Relaxed structures: LaRhIn

Films of LaRhIn with (10-10) faces were cut to different thicknesses. Each has the bulk's composition, and bare surfaces. The in-plane lattice was held at the bulk's, and all atoms relaxed.

LaRhIn (P-62m), relaxed in r2SCAN:
{"group": "P-62m", "cell": {"a": 7.648, "c": 4.13}, "sites": [["In", "3g", 0, 0.7557, 0.5], ["La", "3f", 0, 0.4142, 0], ["Rh", "1a", 0, 0, 0], ["Rh", "2d", "1/3", "2/3", 0.5]]}

LaRhIn (P-62m), relaxed in PBEsol:
{"group": "P-62m", "cell": {"a": 7.552, "c": 4.091}, "sites": [["In", "3f", 0, 0.7535, 0], ["La", "3g", 0, 0.4132, 0.5], ["Rh", "1b", 0, 0, 0.5], ["Rh", "2c", "1/3", "2/3", 0]]}

LaRhIn (P-62m), relaxed in r2SCAN+D3(BJ):
{"group": "P-62m", "cell": {"a": 7.6, "c": 4.11}, "sites": [["In", "3g", 0, 0.7554, 0.5], ["La", "3f", 0, 0.4144, 0], ["Rh", "1a", 0, 0, 0], ["Rh", "2d", "1/3", "2/3", 0.5]]}

The (10-10) surface of LaRhIn (P-62m), 6.5 Å film, relaxed in r2SCAN:
9
Lattice="7.6449 0 0 0 4.1319 0 0 0 18.4097" pbc="T T F"
La 1.976 0 6.61
Rh 0.157 2.066 7.198
In 4.837 2.066 7.467
Rh 3.817 0 9.205
La 6.97 0 9.205
In 2.03 2.066 9.205
In 4.837 2.066 10.943
Rh 0.157 2.066 11.212
La 1.976 0 11.8

The (10-10) surface of LaRhIn (P-62m), 6.5 Å film, relaxed in PBEsol:
9
Lattice="7.5519 0 0 0 4.0909 0 0 0 18.4097" pbc="T T F"
La 1.945 0 6.635
Rh 0.145 2.045 7.218
In 4.792 2.045 7.457
Rh 3.788 0 9.205
La 6.875 0 9.205
In 2.005 2.045 9.205
In 4.792 2.045 10.952
Rh 0.145 2.045 11.192
La 1.945 0 11.775

The (10-10) surface of LaRhIn (P-62m), 6.5 Å film, relaxed in r2SCAN+D3(BJ):
9
Lattice="7.6005 0 0 0 4.1096 0 0 0 18.4097" pbc="T T F"
La 1.961 0 6.6
Rh 0.15 2.055 7.195
In 4.811 2.055 7.451
Rh 3.809 0 9.205
La 6.926 0 9.205
In 2.022 2.055 9.205
In 4.811 2.055 10.959
Rh 0.15 2.055 11.214
La 1.961 0 11.81

The (10-10) surface of LaRhIn (P-62m), 13.1 Å film, relaxed in r2SCAN:
18
Lattice="7.6449 0 0 0 4.1319 0 0 0 24.9497" pbc="T T F"
La 1.958 0 6.62
Rh 0.159 2.066 7.219
In 4.905 2.066 7.388
Rh 3.822 0 8.989
La 6.994 0 9.213
In 1.995 2.066 9.258
In 4.721 2.066 10.711
Rh 7.621 2.066 11.416
La 2.228 0 11.938
La 6.05 0 13.012
Rh 3.798 2.066 13.534
In 0.899 2.066 14.239
La 3.172 0 15.736
In 5.818 2.066 15.692
Rh 7.644 0 15.961
In 1.082 2.066 17.562
Rh 3.981 2.066 17.731
La 5.78 0 18.33

The (10-10) surface of LaRhIn (P-62m), 13.1 Å film, relaxed in PBEsol:
18
Lattice="7.5519 0 0 0 4.0909 0 0 0 24.9497" pbc="T T F"
La 1.939 0 6.692
Rh 0.15 2.045 7.277
In 4.859 2.045 7.422
Rh 3.783 0 9.02
La 6.902 0 9.253
In 1.961 2.046 9.309
In 4.665 2.045 10.744
Rh 7.524 2.045 11.429
La 2.201 0 11.945
La 5.977 0 13.005
Rh 3.748 2.045 13.521
In 0.889 2.045 14.205
In 5.737 2.046 15.641
La 3.126 0 15.697
Rh 0.007 0 15.929
In 1.083 2.045 17.528
Rh 3.926 2.045 17.673
La 5.715 0 18.258

The (10-10) surface of LaRhIn (P-62m), 13.1 Å film, relaxed in r2SCAN+D3(BJ):
18
Lattice="7.6005 0 0 0 4.1096 0 0 0 24.9497" pbc="T T F"
La 1.947 0 6.622
Rh 0.151 2.055 7.226
In 4.872 2.055 7.387
Rh 3.807 0 9.009
La 6.951 0 9.226
In 1.984 2.055 9.265
In 4.695 2.055 10.722
Rh 7.58 2.055 11.421
La 2.213 0 11.939
La 6.014 0 13.011
Rh 3.78 2.055 13.529
In 0.895 2.055 14.228
La 3.151 0 15.724
In 5.784 2.055 15.684
Rh 0.007 0 15.941
In 1.072 2.055 17.562
Rh 3.952 2.055 17.723
La 5.747 0 18.328

The (10-10) surface of LaRhIn (P-62m), 19.6 Å film, relaxed in r2SCAN:
27
Lattice="7.6449 0 0 0 4.1319 0 0 0 31.4896" pbc="T T F"
La 1.958 0 6.573
Rh 0.171 2.066 7.192
In 4.942 2.066 7.316
Rh 3.841 0 8.878
La 6.988 0 9.175
In 2.013 2.066 9.221
In 4.708 2.066 10.661
Rh 7.579 2.066 11.325
La 2.235 0 11.897
La 6.031 0 12.99
Rh 3.838 2.066 13.485
In 0.92 2.066 14.128
Rh 0.005 0 15.745
La 3.167 0 15.745
In 5.759 2.066 15.745
In 0.92 2.066 17.362
Rh 3.838 2.066 18.005
La 6.031 0 18.499
La 2.235 0 19.592
Rh 7.579 2.066 20.165
In 4.708 2.066 20.828
La 6.988 0 22.315
In 2.013 2.066 22.269
Rh 3.841 0 22.611
In 4.942 2.066 24.174
Rh 0.171 2.066 24.297
La 1.958 0 24.917

The (10-10) surface of LaRhIn (P-62m), 19.6 Å film, relaxed in PBEsol:
27
Lattice="7.5519 0 0 0 4.0909 0 0 0 31.4896" pbc="T T F"
La 1.947 0 6.691
Rh 0.164 2.045 7.289
In 4.891 2.045 7.397
Rh 3.798 0 8.964
La 6.899 0 9.255
In 1.976 2.045 9.316
In 4.657 2.045 10.74
Rh 7.491 2.045 11.388
La 2.209 0 11.946
La 5.962 0 13.031
Rh 3.784 2.045 13.519
In 0.915 2.045 14.139
La 3.122 0 15.745
Rh 7.545 0 15.745
In 5.669 2.045 15.745
In 0.915 2.045 17.351
Rh 3.784 2.045 17.971
La 5.962 0 18.459
La 2.209 0 19.544
Rh 7.491 2.045 20.102
In 4.657 2.045 20.75
La 6.899 0 22.234
In 1.976 2.045 22.173
Rh 3.798 0 22.526
In 4.891 2.045 24.093
Rh 0.164 2.045 24.201
La 1.947 0 24.799

The (10-10) surface of LaRhIn (P-62m), 19.6 Å film, relaxed in r2SCAN+D3(BJ):
27
Lattice="7.6005 0 0 0 4.1096 0 0 0 31.4896" pbc="T T F"
La 1.947 0 6.596
Rh 0.162 2.055 7.217
In 4.906 2.055 7.338
Rh 3.823 0 8.922
La 6.946 0 9.205
In 1.999 2.055 9.249
In 4.682 2.055 10.691
Rh 7.541 2.055 11.353
La 2.221 0 11.915
La 5.998 0 13.005
Rh 3.818 2.055 13.501
In 0.919 2.055 14.135
Rh 0.007 0 15.745
La 3.152 0 15.745
In 5.727 2.055 15.745
In 0.919 2.055 17.355
Rh 3.818 2.055 17.989
La 5.998 0 18.484
La 2.221 0 19.575
Rh 7.541 2.055 20.136
In 4.682 2.055 20.798
In 1.999 2.055 22.241
La 6.946 0 22.285
Rh 3.823 0 22.568
In 4.906 2.055 24.152
Rh 0.162 2.055 24.272
La 1.947 0 24.894
